Computed properties of CsMg4SbP2 (P4/mmm)

This crystal was modelled from CsMg4SbBi2 (P4/mmm) by replacing Bi by P.

Method
Structure relaxed by HSE06 in the program VASP. Relaxed separately: r2SCAN (VASP) and the machine-learned potential MACE-MPA-0+D3(BJ).

Computing times, on virtual CPUs of a shared Intel Xeon server
Method | k-points | One run
HSE06 (VASP) | 3×3×2 | not given
r2SCAN (VASP) | 6×6×3 | not given
r2SCAN+D3(BJ) (GPAW) | 6×6×3 | 5.6 min on 2 CPUs
mBEEF (VASP) | 6×6×3 | not given
CAM-B3LYP (VASP) | 4×4×2 | not given
MACE-MPA-0+D3(BJ) | n/a | under 1 s on 1 CPU
One run is the wall time to compute the 8-atom cell from scratch, at fixed geometry with those k-points, plus any analysis of its bands, orbitals and charges, which differs between methods. Semilocal runs correct the energies, forces and stresses of HSE06 (VASP) and CAM-B3LYP (VASP) for a coarse k-mesh, and a single run's time leaves them out.

Spin-orbit coupling is left out of the properties listed below, though the crystal holds Sb. The formation energy's elemental references include orthorhombic P. The HSE06 k-mesh is coarse, which can put its gap about 0.1 eV off.

Structure
The crystal is tetragonal (P4/mmm). Its primitive cell in fractional coordinates:
a, b, c = 4.489, 4.489, 11.011 Å; α, β, γ = 90°, 90°, 90°
Mg 0 0.5 0.3311
Mg 0 0.5 0.6689
Mg 0.5 0 0.3311
Mg 0.5 0 0.6689
Sb 0 0 0.5
Cs 0 0 0
P 0.5 0.5 0.2206
P 0.5 0.5 0.7794

Properties
Band gap (eV): HSE06 gives 1.63, r2SCAN gives 1.39
Formation energy (eV/atom): HSE06 gives −0.656, r2SCAN gives −0.713, MACE-MPA-0+D3(BJ) gives −0.536
Volume per atom (Å³): HSE06 gives 27.74, r2SCAN gives 27.72, MACE-MPA-0+D3(BJ) gives 26.68
Bulk modulus (GPa): HSE06 gives 27, r2SCAN gives 29, MACE-MPA-0+D3(BJ) gives 29

In HSE06 the gap is indirect; the valence edge is mainly Sb p and P p. CAM-B3LYP typically makes a semiconductor's gap 2.5 eV too wide. The hybrid CAM-B3LYP in the program VASP disagrees on the band gap, giving 4.28 eV. PBEsol in the program VASP disagrees on the band gap, giving 0.93 eV.

Stability
At 0 K, PBEsol in the program VASP finds no imaginary vibration at the zone centre.